Relaxed structures from a DFT study of interstitial Ta in Y2O3 (Ia-3)

They can include metastable forms and reference structures, such as a clean host or a free molecule. Learned potentials proposed many of the starting structures, and made any amorphous part.

A periodic cell (O48TaY32, charge +3, atomic moments summing to 1.7 μB), relaxed in r2SCAN:
81
Lattice="0 0 -10.6087 0 10.6087 0 10.6087 0 0" pbc="T T T"
Y 0.055 5.281 -10.605
O 3.817 1.386 -9.59
O 6.768 3.928 -9.631
O 1.542 6.674 -9.552
O 8.904 9.203 -9.399
O 4.216 9.11 -9.265
O 9.555 1.525 -9.237
O 1.067 3.801 -9.222
O 6.528 6.984 -9.216
O 1.37 9.62 -9.16
O 6.664 1.091 -9.122
O 3.944 4.296 -9.145
O 9.218 6.511 -8.937
Y 5.258 2.658 -8.327
Y 0.255 7.968 -8.266
Y 2.99 0.039 -7.986
Y 7.663 5.052 -7.99
Ta 7.965 7.951 -7.963
Y 8.268 0.241 -7.935
Y 2.333 5.253 -7.941
Y 5.067 7.933 -7.66
Y 0.066 2.634 -7.6
O 6.714 9.392 -6.989
O 1.38 0.996 -6.782
O 9.269 4.2 -6.806
O 3.954 6.281 -6.767
O 4.257 1.491 -6.706
O 6.377 3.768 -6.69
O 1.108 6.791 -6.662
O 9.403 8.917 -6.709
O 7.027 6.699 -6.526
O 3.779 9.227 -6.375
O 9.166 1.365 -6.294
O 1.507 3.906 -6.337
Y 5.268 0.01 -5.322
Y 2.657 2.29 -5.301
Y 7.988 2.978 -5.268
Y 0.021 5.287 -5.298
Y 5.325 5.251 -5.293
Y 2.678 7.587 -5.258
Y 0.025 10.592 -5.268
Y 7.944 8.26 -5.062
O 6.783 1.365 -4.311
O 3.848 3.919 -4.291
O 1.506 9.208 -4.257
O 9.125 6.651 -4.21
O 1.031 1.46 -3.931
O 9.592 3.802 -3.917
O 4.315 6.768 -3.942
O 6.296 9.149 -3.941
O 3.933 1.017 -3.843
O 6.709 4.243 -3.815
O 1.406 6.324 -3.816
O 9.244 9.541 -3.777
Y 5.304 2.642 -3.015
Y 0.056 7.926 -2.99
Y 2.305 0.003 -2.655
Y 7.602 0.048 -2.673
Y 3.019 5.289 -2.663
Y 8.329 5.244 -2.645
Y 0.02 2.651 -2.304
Y 5.267 7.974 -2.327
O 9.223 1.05 -1.503
O 1.39 4.276 -1.476
O 6.689 6.359 -1.54
O 3.918 9.577 -1.502
O 6.34 1.49 -1.401
O 4.293 3.831 -1.387
O 9.635 6.75 -1.377
O 1.008 9.133 -1.376
O 3.817 6.692 -1.06
O 6.806 9.249 -1.109
O 1.475 1.374 -1.026
O 9.149 3.927 -1.007
Y 7.987 7.641 -0.255
Y 7.943 2.314 -0.051
Y 5.298 5.308 -0.05
Y 2.645 8.313 -0.061
Y 5.303 0.005 -0.021
Y 10.607 0.041 -0.025
Y 2.668 3.002 -0.017

A periodic cell (O48TaY32, charge +1, atomic moments summing to 1.5 μB), relaxed in r2SCAN:
81
Lattice="0 0 -10.6087 0 10.6087 0 10.6087 0 0" pbc="T T T"
Y 10.587 0.01 -10.602
Y 0.01 5.309 -10.592
O 3.812 1.391 -9.579
O 6.769 3.913 -9.61
O 1.537 6.677 -9.554
O 9.095 9.205 -9.444
O 4.22 9.116 -9.251
O 9.559 1.536 -9.241
O 1.048 3.81 -9.218
O 6.46 6.836 -9.206
O 6.66 1.081 -9.124
O 3.931 4.287 -9.123
O 9.218 6.473 -9.087
O 1.401 9.608 -9.149
Y 5.275 2.66 -8.315
Y 0.193 7.973 -8.284
Y 2.991 0.04 -7.973
Y 7.634 5.151 -7.963
Ta 7.956 7.955 -7.957
Y 8.279 0.152 -7.948
Y 2.313 5.262 -7.939
Y 0.028 2.642 -7.598
Y 5.11 7.938 -7.627
O 1.373 1.016 -6.788
O 9.252 4.221 -6.787
O 3.902 6.303 -6.762
O 6.695 9.437 -6.825
O 4.255 1.492 -6.694
O 6.354 3.767 -6.671
O 1.084 6.795 -6.661
O 9.45 9.074 -6.706
O 6.818 6.707 -6.469
O 3.767 9.234 -6.358
O 9.143 1.389 -6.302
O 1.491 3.911 -6.333
Y 2.65 2.292 -5.297
Y 7.971 2.986 -5.273
Y 5.326 5.293 -5.31
Y 10.603 5.302 -5.304
Y 2.656 7.595 -5.258
Y 5.294 10.602 -5.319
Y 10.595 10.589 -5.295
Y 7.93 8.272 -5.139
O 6.782 1.373 -4.288
O 3.824 3.924 -4.275
O 1.489 9.219 -4.26
O 9.115 6.656 -4.224
O 1.027 1.475 -3.925
O 9.579 3.807 -3.911
O 4.286 6.785 -3.926
O 6.297 9.153 -3.9
O 3.923 1.028 -3.826
O 6.692 4.257 -3.813
O 1.39 6.332 -3.809
O 9.236 9.558 -3.771
Y 5.297 2.652 -3.011
Y 0.028 7.94 -2.991
Y 2.293 0.005 -2.653
Y 7.597 0.035 -2.66
Y 3.012 5.296 -2.649
Y 8.315 5.267 -2.643
Y 0.007 2.65 -2.292
Y 5.276 7.97 -2.312
O 9.22 1.045 -1.49
O 1.381 4.273 -1.477
O 6.677 6.353 -1.531
O 3.914 9.578 -1.494
O 6.333 1.495 -1.392
O 4.277 3.826 -1.379
O 9.614 6.757 -1.403
O 1.018 9.126 -1.377
O 6.797 9.255 -1.078
O 1.479 1.378 -1.028
O 9.13 3.929 -1.015
O 3.815 6.692 -1.043
Y 7.982 7.639 -0.163
Y 5.309 0 0.001
Y 7.94 2.317 -0.03
Y 2.654 3.01 -0.007
Y 5.316 5.322 -0.009
Y 2.648 8.316 -0.045

A periodic cell (O48TaY32, charge -1), relaxed in r2SCAN:
81
Lattice="0 0 -10.6087 0 10.6087 0 10.6087 0 0" pbc="T T T"
Y 5.322 5.319 -10.597
Y 10.597 5.324 -10.59
Y 5.343 10.57 -10.569
Y 10.589 10.596 -10.588
O 3.816 1.387 -9.574
O 6.774 3.9 -9.61
O 1.535 6.658 -9.569
O 9.168 9.206 -9.487
O 9.569 1.535 -9.255
O 4.194 9.123 -9.254
O 1.047 3.804 -9.224
O 9.206 6.423 -9.168
O 6.421 6.74 -9.206
O 6.655 1.109 -9.125
O 3.921 4.271 -9.122
O 1.403 9.611 -9.138
Y 5.283 2.668 -8.311
Y 0.103 7.939 -8.263
Y 2.986 0.025 -7.97
Y 8.262 0.107 -7.973
Ta 7.953 7.953 -7.964
Y 7.65 5.2 -7.939
Y 2.317 5.277 -7.94
Y 0.02 2.634 -7.601
Y 5.201 7.972 -7.648
O 1.381 1.031 -6.789
O 9.256 4.193 -6.787
O 3.901 6.3 -6.774
O 4.257 1.498 -6.688
O 6.344 3.771 -6.659
O 1.11 6.788 -6.657
O 9.483 9.166 -6.709
O 6.71 9.486 -6.744
O 6.746 6.708 -6.425
O 9.139 1.403 -6.301
O 1.486 3.914 -6.337
O 3.77 9.253 -6.343
Y 2.652 2.298 -5.296
Y 7.97 2.985 -5.279
Y 5.325 5.318 -5.323
Y 10.568 5.343 -5.344
Y 2.668 7.6 -5.283
Y 5.318 10.586 -5.323
Y 10.588 10.587 -5.319
Y 7.973 8.26 -5.196
O 6.789 1.38 -4.273
O 3.816 3.922 -4.266
O 1.498 9.223 -4.258
O 9.127 6.655 -4.19
O 1.037 1.487 -3.923
O 9.573 3.816 -3.915
O 4.272 6.788 -3.923
O 6.301 9.137 -3.9
O 3.923 1.037 -3.815
O 6.69 4.257 -3.804
O 1.388 6.337 -3.816
O 9.256 9.568 -3.768
Y 5.298 2.651 -3.005
Y 0.027 7.94 -2.984
Y 2.3 0.005 -2.652
Y 7.601 0.019 -2.671
Y 3.006 5.297 -2.651
Y 8.311 5.283 -2.632
Y 0.006 2.651 -2.299
Y 5.277 7.969 -2.318
O 9.222 1.045 -1.498
O 1.381 4.265 -1.49
O 6.658 6.344 -1.532
O 3.916 9.573 -1.486
O 6.339 1.486 -1.388
O 4.265 3.813 -1.382
O 9.609 6.774 -1.401
O 1.032 9.124 -1.38
O 6.787 9.254 -1.11
O 1.488 1.38 -1.038
O 9.124 3.922 -1.03
O 3.806 6.688 -1.044
Y 7.939 7.649 -0.099
Y 7.941 2.318 -0.025
Y 2.652 3.004 -0.007
Y 2.635 8.311 -0.02

A periodic cell (O48TaY32, charge +5), relaxed in r2SCAN:
81
Lattice="0 0 -10.6087 0 10.6087 0 10.6087 0 0" pbc="T T T"
O 3.804 1.402 -9.583
O 6.771 3.968 -9.639
O 1.523 6.677 -9.523
O 4.153 9.126 -9.282
O 8.745 9.179 -9.319
O 9.521 1.524 -9.235
O 1.058 3.794 -9.215
O 3.938 4.318 -9.157
O 6.593 7.162 -9.177
O 6.63 1.15 -9.127
O 1.332 9.641 -9.143
O 9.178 6.594 -8.75
Y 5.223 2.688 -8.318
Y 0.353 7.966 -8.209
Y 2.97 0.074 -7.985
Y 7.705 4.95 -7.966
Ta 7.957 7.957 -7.954
Y 8.207 0.351 -7.946
Y 2.333 5.229 -7.926
Y 4.948 7.945 -7.703
Y 0.08 2.614 -7.594
O 6.732 9.317 -7.162
O 1.365 0.984 -6.755
O 9.283 4.152 -6.785
O 3.971 6.269 -6.769
O 4.246 1.507 -6.698
O 6.39 3.778 -6.678
O 9.32 8.748 -6.731
O 7.166 6.732 -6.592
O 1.15 6.785 -6.63
O 3.78 9.234 -6.388
O 9.141 1.334 -6.274
O 1.498 3.9 -6.329
Y 5.22 0.033 -5.291
Y 2.644 2.298 -5.29
Y 5.294 5.22 -5.269
Y 0.027 5.277 -5.276
Y 0.033 0.012 -5.222
Y 7.987 2.97 -5.227
Y 2.69 7.594 -5.223
Y 7.947 8.208 -4.948
O 6.754 1.365 -4.32
O 3.836 3.919 -4.284
O 9.128 6.63 -4.15
O 1.506 9.213 -4.248
O 6.272 9.141 -3.968
O 1.019 1.467 -3.92
O 9.584 3.805 -3.9
O 4.32 6.753 -3.939
O 3.92 1.019 -3.835
O 6.7 4.246 -3.795
O 1.405 6.328 -3.805
O 9.235 9.523 -3.779
Y 5.291 2.644 -3.005
Y 0.076 7.926 -2.969
Y 7.594 0.079 -2.689
Y 3.006 5.29 -2.659
Y 2.298 0.012 -2.645
Y 8.318 5.223 -2.614
Y 0.013 2.658 -2.3
Y 5.228 7.985 -2.333
O 9.213 1.056 -1.508
O 1.384 4.283 -1.469
O 6.677 6.387 -1.523
O 3.899 9.582 -1.498
O 6.328 1.497 -1.404
O 4.285 3.834 -1.384
O 0.984 9.158 -1.365
O 9.641 6.77 -1.333
O 6.784 9.281 -1.151
O 3.797 6.697 -1.055
O 1.468 1.383 -1.02
O 9.159 3.937 -0.984
Y 7.966 7.703 -0.354
Y 7.924 2.332 -0.077
Y 5.269 5.289 -0.082
Y 2.614 8.316 -0.079
Y 5.276 0.027 -0.028
Y 0.011 0.083 -0.035
Y 2.66 3.004 -0.014
Y 0.085 5.268 -0.013

A periodic cell (O48TaY32, atomic moments summing to 0.7 μB), relaxed in r2SCAN:
81
Lattice="0 0 -10.6087 0 10.6087 0 10.6087 0 0" pbc="T T T"
Y 10.581 -0.001 -10.593
Y 0.002 5.319 -10.582
Y 5.309 10.603 -10.604
O 3.809 1.391 -9.579
O 6.761 3.901 -9.613
O 1.543 6.669 -9.563
O 9.108 9.218 -9.462
O 4.222 9.123 -9.255
O 9.562 1.541 -9.242
O 1.049 3.81 -9.218
O 6.448 6.803 -9.219
O 1.401 9.614 -9.151
O 6.656 1.08 -9.124
O 3.925 4.28 -9.123
O 9.218 6.448 -9.108
Y 5.274 2.66 -8.316
Y 0.139 7.97 -8.276
Y 2.99 0.026 -7.972
Y 7.637 5.165 -7.971
Ta 7.956 7.955 -7.957
Y 8.275 0.138 -7.941
Y 2.314 5.276 -7.939
Y 0.03 2.642 -7.596
Y 5.164 7.941 -7.636
O 1.378 1.022 -6.788
O 9.256 4.222 -6.788
O 3.902 6.296 -6.76
O 6.694 9.462 -6.804
O 4.255 1.492 -6.694
O 6.35 3.761 -6.67
O 1.081 6.788 -6.657
O 9.463 9.107 -6.694
O 6.804 6.693 -6.45
O 9.152 1.401 -6.299
O 1.494 3.911 -6.333
O 3.761 9.241 -6.348
Y 2.653 2.291 -5.296
Y 7.973 2.989 -5.277
Y 5.331 5.303 -5.318
Y 10.603 5.308 -5.308
Y 2.661 7.595 -5.273
Y 5.302 10.591 -5.33
Y 10.593 10.581 -5.304
Y 7.941 8.275 -5.165
O 6.787 1.378 -4.282
O 3.823 3.922 -4.273
O 1.491 9.217 -4.256
O 9.124 6.656 -4.221
O 1.032 1.48 -3.923
O 9.579 3.808 -3.912
O 4.282 6.788 -3.925
O 6.298 9.151 -3.902
O 3.923 1.031 -3.821
O 6.695 4.255 -3.811
O 1.392 6.332 -3.808
O 9.243 9.563 -3.761
Y 5.296 2.652 -3.012
Y 0.027 7.939 -2.989
Y 2.291 0.006 -2.652
Y 7.595 0.029 -2.661
Y 3.013 5.296 -2.65
Y 8.316 5.273 -2.642
Y 0.007 2.65 -2.291
Y 5.277 7.972 -2.313
O 9.217 1.047 -1.492
O 1.381 4.271 -1.482
O 6.67 6.348 -1.542
O 3.911 9.578 -1.494
O 6.333 1.494 -1.392
O 4.272 3.821 -1.381
O 9.614 6.76 -1.401
O 1.021 9.123 -1.378
O 6.788 9.255 -1.081
O 1.481 1.38 -1.031
O 9.125 3.925 -1.021
O 3.812 6.694 -1.047
Y 7.97 7.636 -0.138
Y 7.939 2.313 -0.026
Y 2.651 3.011 -0.008
Y 5.319 5.329 0
Y 2.643 8.316 -0.03

A periodic cell (O48TaY32, charge +2, atomic moments summing to 2.4 μB), relaxed in r2SCAN:
81
Lattice="0 0 -10.6087 0 10.6087 0 10.6087 0 0" pbc="T T T"
Y 0.032 5.297 -10.605
O 3.819 1.384 -9.586
O 6.775 3.906 -9.616
O 1.538 6.674 -9.56
O 9.065 9.194 -9.427
O 4.229 9.107 -9.26
O 9.561 1.523 -9.24
O 1.057 3.807 -9.229
O 6.501 6.851 -9.206
O 1.402 9.605 -9.156
O 6.669 1.077 -9.121
O 3.941 4.286 -9.137
O 9.208 6.487 -9.063
Y 5.269 2.651 -8.323
Y 0.214 7.969 -8.285
Y 2.999 0.032 -7.98
Y 7.644 5.094 -7.981
Ta 7.965 7.951 -7.963
Y 8.287 0.199 -7.944
Y 2.325 5.26 -7.947
Y 0.055 2.641 -7.604
Y 5.108 7.933 -7.641
O 6.723 9.416 -6.862
O 1.382 1.006 -6.791
O 9.264 4.215 -6.806
O 3.921 6.296 -6.772
O 4.266 1.485 -6.699
O 6.37 3.77 -6.688
O 1.095 6.795 -6.667
O 9.43 9.051 -6.72
O 6.866 6.708 -6.498
O 3.783 9.227 -6.367
O 9.158 1.387 -6.309
O 1.504 3.908 -6.341
Y 2.661 2.289 -5.302
Y 7.983 2.983 -5.274
Y 0.013 5.296 -5.309
Y 5.324 5.276 -5.31
Y 2.668 7.591 -5.265
Y 0.01 10.592 -5.29
Y 5.291 10.604 -5.321
Y 7.948 8.272 -5.105
O 6.792 1.367 -4.301
O 3.84 3.919 -4.286
O 1.499 9.215 -4.265
O 9.124 6.653 -4.226
O 1.035 1.468 -3.932
O 9.589 3.803 -3.921
O 4.303 6.777 -3.939
O 6.312 9.142 -3.919
O 3.935 1.02 -3.836
O 6.702 4.251 -3.821
O 1.401 6.328 -3.816
O 9.243 9.546 -3.781
Y 5.305 2.645 -3.016
Y 0.048 7.933 -2.995
Y 2.305 0.002 -2.658
Y 7.606 0.039 -2.666
Y 3.02 5.29 -2.66
Y 8.326 5.253 -2.652
Y 0.018 2.647 -2.302
Y 5.275 7.967 -2.322
O 9.23 1.041 -1.498
O 1.389 4.273 -1.482
O 6.69 6.354 -1.536
O 3.923 9.573 -1.502
O 6.343 1.489 -1.398
O 4.288 3.824 -1.386
O 9.619 6.759 -1.399
O 1.02 9.124 -1.379
O 3.824 6.686 -1.053
O 6.808 9.247 -1.092
O 1.484 1.373 -1.032
O 9.14 3.925 -1.018
Y 7.983 7.629 -0.211
Y 2.655 8.309 -0.053
Y 10.607 0.015 -0.008
Y 7.949 2.309 -0.045
Y 2.664 3.003 -0.017
Y 5.313 5.308 -0.028
Y 5.311 10.605 -0.01

A periodic cell (O48TaY32, charge +4, atomic moments summing to 0.8 μB), relaxed in r2SCAN:
81
Lattice="0 0 -10.6087 0 10.6087 0 10.6087 0 0" pbc="T T T"
O 6.757 3.92 -9.653
O 3.804 1.387 -9.589
O 1.527 6.672 -9.538
O 4.189 9.115 -9.276
O 8.717 9.183 -9.346
O 9.543 1.512 -9.228
O 1.071 3.798 -9.222
O 3.943 4.305 -9.161
O 6.579 7.007 -9.227
O 6.643 1.113 -9.115
O 1.325 9.611 -9.138
O 9.181 6.522 -8.897
Y 5.235 2.668 -8.33
Y 0.261 7.941 -8.228
Y 2.976 0.043 -7.987
Y 7.699 4.972 -8.018
Ta 7.965 7.951 -7.963
Y 8.232 0.321 -7.908
Y 2.348 5.25 -7.941
Y 5.061 7.96 -7.699
Y 0.089 2.625 -7.598
O 6.749 9.38 -7.028
O 1.381 0.988 -6.766
O 9.289 4.178 -6.812
O 3.999 6.29 -6.789
O 4.253 1.494 -6.706
O 6.389 3.781 -6.699
O 1.136 6.787 -6.651
O 9.351 8.895 -6.7
O 7.213 6.719 -6.58
O 3.794 9.229 -6.389
O 9.176 1.373 -6.274
O 1.52 3.906 -6.338
Y 5.255 0.02 -5.313
Y 2.656 2.29 -5.296
Y 7.996 2.985 -5.254
Y 5.308 5.223 -5.285
Y 0.035 5.281 -5.292
Y 2.7 7.593 -5.257
Y 0.035 10.602 -5.248
Y 7.968 8.256 -4.988
O 6.781 1.367 -4.32
O 3.853 3.916 -4.293
O 1.519 9.207 -4.255
O 9.143 6.645 -4.181
O 4.324 6.756 -3.952
O 6.287 9.145 -3.956
O 1.033 1.462 -3.925
O 9.594 3.806 -3.915
O 3.935 1.016 -3.84
O 6.709 4.243 -3.813
O 1.417 6.326 -3.821
O 9.255 9.536 -3.76
Y 5.305 2.638 -3.01
Y 0.081 7.92 -2.98
Y 2.309 0.005 -2.653
Y 7.599 0.063 -2.677
Y 3.015 5.288 -2.665
Y 8.332 5.229 -2.641
Y 0.019 2.654 -2.308
Y 5.242 7.979 -2.337
O 6.677 6.364 -1.557
O 9.223 1.049 -1.504
O 1.389 4.277 -1.478
O 3.906 9.575 -1.497
O 6.338 1.486 -1.403
O 4.291 3.83 -1.393
O 9.644 6.755 -1.362
O 0.999 9.145 -1.366
O 3.804 6.694 -1.062
O 6.789 9.256 -1.137
O 1.471 1.376 -1.024
O 9.151 3.924 -0.998
Y 7.964 7.644 -0.33
Y 7.936 2.307 -0.064
Y 5.289 5.298 -0.071
Y 2.624 8.308 -0.061
Y 5.288 0.011 -0.026
Y 0.016 0.069 -0.033
Y 2.669 3.003 -0.022
Y 0.068 5.272 -0.005

A periodic cell (O96TaY64, charge +3, atomic moments summing to 1.7 μB), relaxed in r2SCAN:
161
Lattice="-10.6087 -10.6087 0 -10.6087 0 -10.6087 0 -10.6087 -10.6087" pbc="T T T"
O -12.301 -12.019 -20.002
O -14.7 -14.236 -19.808
O -17.276 -16.92 -19.734
Y -13.576 -16.164 -18.587
Ta -13.261 -13.261 -18.565
Y -12.945 -10.357 -18.543
Y -16.163 -13.276 -18.249
Y -10.575 -7.932 -18.205
O -14.503 -11.82 -17.586
O -17.294 -14.918 -17.377
O -9.246 -9.602 -17.396
O -16.972 -19.714 -17.298
O -14.861 -17.433 -17.29
O -11.822 -12.286 -17.322
O -14.221 -14.502 -17.128
O -19.722 -17.303 -16.948
O -12.071 -9.223 -16.905
Y -13.24 -18.255 -15.885
Y -15.911 -15.951 -15.892
Y -18.588 -13.62 -15.88
Y -10.588 -10.611 -15.876
Y -7.959 -8.312 -15.907
Y -13.28 -12.94 -15.662
O -14.431 -19.833 -14.874
O -17.383 -17.284 -14.9
O -9.123 -11.997 -14.872
O -14.43 -9.245 -14.906
O -12.109 -14.552 -14.825
O -11.643 -17.408 -14.533
O -16.918 -14.429 -14.55
O -14.92 -12.07 -14.527
O -9.594 -9.138 -14.542
O -11.643 -6.798 -14.522
O -14.525 -16.954 -14.428
O -19.826 -14.877 -14.419
O -9.229 -14.879 -14.418
O -11.984 -11.659 -14.391
O -6.692 -9.557 -14.422
Y -15.921 -18.568 -13.606
Y -10.581 -13.282 -13.571
Y -18.209 -15.919 -13.264
Y -8.301 -10.601 -13.258
Y -2.998 -10.591 -13.296
Y -12.9 -5.338 -13.286
Y -12.915 -15.931 -13.225
Y -13.621 -10.575 -13.236
Y -5.332 -13.24 -12.951
Y -10.601 -18.563 -12.916
Y -15.928 -13.26 -12.895
Y -10.602 -7.954 -12.906
O -11.997 -20.176 -12.094
O -9.221 -16.964 -12.099
O -14.536 -14.861 -12.111
O -17.305 -11.644 -12.103
O -6.684 -11.643 -12.104
O -11.994 -9.549 -12.112
O -9.237 -6.319 -12.08
O -11.641 -14.429 -11.972
O -20.213 -12.093 -11.972
O -9.57 -12.09 -11.993
O -14.878 -9.114 -11.999
O -4.27 -9.114 -11.988
O -6.355 -6.795 -11.996
O -11.602 -3.842 -11.995
O -17.418 -14.528 -11.668
O -14.424 -11.98 -11.661
O -3.804 -11.969 -11.696
O -9.118 -9.221 -11.66
O -12.09 -17.298 -11.647
O -6.79 -14.525 -11.649
O -12.092 -6.668 -11.615
Y -13.242 -2.973 -10.86
Y -10.611 -21.18 -10.63
Y -7.954 -18.21 -10.615
Y -15.912 -15.902 -10.611
Y -10.606 -15.911 -10.597
Y -13.256 -13.598 -10.603
Y -18.543 -12.901 -10.642
Y -7.992 -12.915 -10.627
Y -15.912 -10.611 -10.606
Y -10.62 -10.606 -10.607
Y -5.315 -10.597 -10.621
Y -13.262 -8.322 -10.623
Y -2.673 -8.266 -10.636
Y -7.954 -7.612 -10.617
Y -10.572 -5.325 -10.606
O -9.106 -14.535 -9.556
O -12.105 -11.98 -9.565
O -17.408 -9.218 -9.573
O -6.799 -9.229 -9.574
O -14.451 -6.69 -9.616
O -3.821 -6.668 -9.576
O -9.088 -3.929 -9.557
O -9.549 -17.416 -9.223
O -14.87 -14.416 -9.238
O -16.969 -12.099 -9.237
O -6.391 -12.108 -9.25
O -11.661 -9.106 -9.231
O -1.052 -9.089 -9.231
O -9.568 -6.791 -9.221
O -11.98 -14.869 -9.111
O -9.244 -11.641 -9.125
O -14.542 -9.556 -9.119
O -3.946 -9.522 -9.108
O -6.689 -6.343 -9.127
O -9.228 -0.995 -9.144
O -12.019 -4.093 -8.936
Y -10.613 -13.256 -8.294
Y -15.947 -7.981 -8.317
Y -5.323 -7.921 -8.302
Y -10.359 -2.637 -8.272
Y -8.32 -15.927 -7.956
Y -18.202 -10.595 -7.957
Y -12.924 -10.614 -7.952
Y -7.647 -10.58 -7.977
Y -2.99 -5.299 -7.961
Y -8.266 -5.333 -7.935
Y -10.59 -7.992 -7.611
Y -5.3 -2.657 -7.619
O -14.542 -11.653 -6.801
O -9.225 -9.57 -6.786
O -11.968 -6.391 -6.805
O -1.371 -6.357 -6.794
O -6.669 -4.271 -6.788
O -9.553 -14.423 -6.675
O -11.652 -12.106 -6.675
O -6.346 -9.122 -6.692
O -4.252 -6.807 -6.682
O -9.522 -3.805 -6.663
O -6.825 -11.984 -6.356
O -6.807 -1.378 -6.356
O -12.092 -9.245 -6.337
O -9.114 -6.684 -6.339
O -3.808 -3.933 -6.348
Y -10.61 -15.91 -5.307
Y -13.266 -12.924 -5.31
Y -15.916 -10.61 -5.316
Y -10.61 -10.62 -5.301
Y -5.341 -10.588 -5.306
Y -7.959 -8.301 -5.296
Y -2.651 -7.591 -5.289
Y -10.598 -5.316 -5.292
Y -5.293 -5.307 -5.305
Y -7.921 -2.998 -5.286
O -6.795 -6.692 -4.253
O -1.49 -3.933 -4.251
O -9.104 -11.993 -4.245
O -9.558 -9.118 -3.917
O -6.343 -3.823 -3.92
O -4.272 -1.484 -3.94
O -11.986 -11.661 -3.802
O -6.676 -9.594 -3.833
O -3.919 -6.364 -3.801
Y -10.594 -13.261 -3.018
Y -5.311 -7.959 -3.007
Y -7.612 -5.312 -2.655
Y -8.313 -10.603 -2.648
O -3.929 -4.254 -1.522
O -6.319 -6.775 -1.371
O -9.139 -9.238 -1.013
Y -5.325 -5.302 -0.036
